Relaxed structures: CoPtNi2

One point defect at a time was put into CoPtNi2: Co vacancy; Ni-on-Pt antisite; N interstitial. The perfect cell has 32 atoms. Its lattice was held, and the atoms relaxed.

A neutral Co vacancy in CoPtNi2 (I-4m2), 32-atom cell, spin-polarized, relaxed in r2SCAN:
{"group": "P-4m2", "cell": {"a": 7.27, "c": 7.241}, "sites": [["Co", "1b", 0.5, 0.5, 0], ["Co", "2g", 0, 0.5, 0.0013], ["Co", "4i", 0.2498, 0.2498, 0.5], ["Ni", "1c", 0.5, 0.5, 0.5], ["Ni", "1d", 0, 0, 0.5], ["Ni", "2g", 0, 0.5, 0.4957], ["Ni", "4h", 0.2472, 0.2472, 0], ["Ni", "4j", 0, 0.2504, 0.7468], ["Ni", "4k", 0.2499, 0.5, 0.2479], ["Pt", "4j", 0, 0.2459, 0.2473], ["Pt", "4k", 0.2498, 0.5, 0.7507]]}

A neutral Co vacancy in CoPtNi2 (I-4m2), 32-atom cell, spin-polarized, relaxed in PBEsol:
{"group": "P-4m2", "cell": {"a": 7.191, "c": 7.225}, "sites": [["Co", "1b", 0.5, 0.5, 0], ["Co", "2g", 0, 0.5, 0.0005], ["Co", "4i", 0.2498, 0.2498, 0.5], ["Ni", "1c", 0.5, 0.5, 0.5], ["Ni", "1d", 0, 0, 0.5], ["Ni", "2g", 0, 0.5, 0.4956], ["Ni", "4h", 0.2493, 0.2493, 0], ["Ni", "4j", 0, 0.2509, 0.7485], ["Ni", "4k", 0.2496, 0.5, 0.2487], ["Pt", "4j", 0, 0.2466, 0.2468], ["Pt", "4k", 0.2498, 0.5, 0.7499]]}

A neutral Ni-on-Pt antisite in CoPtNi2 (I-4m2), 32-atom cell, spin-polarized, relaxed in r2SCAN:
{"group": "P-4m2", "cell": {"a": 7.27, "c": 7.241}, "sites": [["Co", "4j", 0, 0.2449, 0.2549], ["Co", "4k", 0.2498, 0.5, 0.7503], ["Ni", "1a", 0, 0, 0], ["Ni", "1b", 0.5, 0.5, 0], ["Ni", "1d", 0, 0, 0.5], ["Ni", "2g", 0, 0.5, 0.0006], ["Ni", "4i", 0.2461, 0.2461, 0.5], ["Ni", "4j", 0, 0.2435, 0.7451], ["Ni", "4k", 0.2495, 0.5, 0.2502], ["Pt", "1c", 0.5, 0.5, 0.5], ["Pt", "2g", 0, 0.5, 0.501], ["Pt", "4h", 0.249, 0.249, 0]]}

A neutral Ni-on-Pt antisite in CoPtNi2 (I-4m2), 32-atom cell, spin-polarized, relaxed in PBEsol:
{"group": "P-4m2", "cell": {"a": 7.191, "c": 7.225}, "sites": [["Co", "4j", 0, 0.245, 0.2547], ["Co", "4k", 0.2496, 0.5, 0.7501], ["Ni", "1a", 0, 0, 0], ["Ni", "1b", 0.5, 0.5, 0], ["Ni", "1d", 0, 0, 0.5], ["Ni", "2g", 0, 0.5, 0.0007], ["Ni", "4i", 0.2461, 0.2461, 0.5], ["Ni", "4j", 0, 0.2443, 0.7452], ["Ni", "4k", 0.2499, 0.5, 0.2502], ["Pt", "1c", 0.5, 0.5, 0.5], ["Pt", "2g", 0, 0.5, 0.5003], ["Pt", "4h", 0.2491, 0.2491, 0]]}

A neutral N interstitial in CoPtNi2 (I-4m2), 32-atom cell, spin-polarized, relaxed in r2SCAN:
33
Lattice="0 -7.2702 0 -7.2702 0 0 0 0 -7.2406" pbc="T T T"
Pt -3.635 -5.453 -5.496
Pt 0 -5.453 -5.488
Pt 0 -1.818 -5.486
Ni -5.471 -7.249 -5.444
Ni -1.799 -7.249 -5.444
Ni -5.471 -3.656 -5.444
Ni -1.799 -3.656 -5.444
Pt -3.635 -1.818 -5.342
Ni 0 -7.268 -3.687
Ni -3.635 -7.229 -3.668
Co -5.445 -5.453 -3.678
Co -1.825 -5.453 -3.678
Ni -3.635 -3.676 -3.668
Ni 0 -3.637 -3.687
Co -5.505 -1.818 -3.663
Co -1.766 -1.818 -3.663
Ni -3.635 -1.818 -2.032
Pt -5.483 -7.241 -1.883
Pt -1.787 -7.241 -1.883
Pt -5.483 -3.664 -1.883
Pt -1.787 -3.664 -1.883
Ni 0 -1.818 -1.876
Ni -3.635 -5.453 -1.847
Ni 0 -5.453 -1.849
N -3.635 -1.818 -0.199
Co -3.635 -7.218 -0.053
Co -3.635 -3.687 -0.053
Ni -5.46 -5.453 -0.047
Ni -1.81 -5.453 -0.047
Co 0 -3.628 -0.046
Ni -5.496 -1.818 -0.043
Ni -1.775 -1.818 -0.043
Co 0 -0.007 -0.046

A neutral N interstitial in CoPtNi2 (I-4m2), 32-atom cell, spin-polarized, relaxed in PBEsol:
33
Lattice="0 -7.1913 0 -7.1913 0 0 0 0 -7.2246" pbc="T T T"
Pt -3.596 -5.393 -5.484
Pt 0 -5.393 -5.472
Pt 0 -1.798 -5.469
Ni -5.411 -7.172 -5.439
Ni -1.781 -7.172 -5.439
Ni -5.411 -3.615 -5.439
Ni -1.781 -3.615 -5.439
Pt -3.596 -1.798 -5.335
Ni -3.596 -7.15 -3.657
Co -5.391 -5.393 -3.675
Co -1.8 -5.393 -3.675
Ni -3.596 -3.637 -3.657
Ni 0 -3.596 -3.676
Co -5.44 -1.798 -3.653
Co -1.752 -1.798 -3.653
Ni 0 0 -3.676
Ni -3.596 -1.798 -2.002
Pt -5.423 -7.162 -1.88
Pt -1.768 -7.162 -1.88
Ni 0 -5.393 -1.853
Pt -5.423 -3.625 -1.88
Pt -1.768 -3.625 -1.88
Ni 0 -1.798 -1.865
Ni -3.596 -5.393 -1.843
N -3.596 -1.798 -0.17
Co -3.596 -7.159 -0.058
Co -3.596 -3.628 -0.058
Ni -5.443 -1.798 -0.051
Ni -1.749 -1.798 -0.051
Co 0 -7.181 -0.047
Ni -5.405 -5.393 -0.048
Ni -1.786 -5.393 -0.048
Co 0 -3.606 -0.047
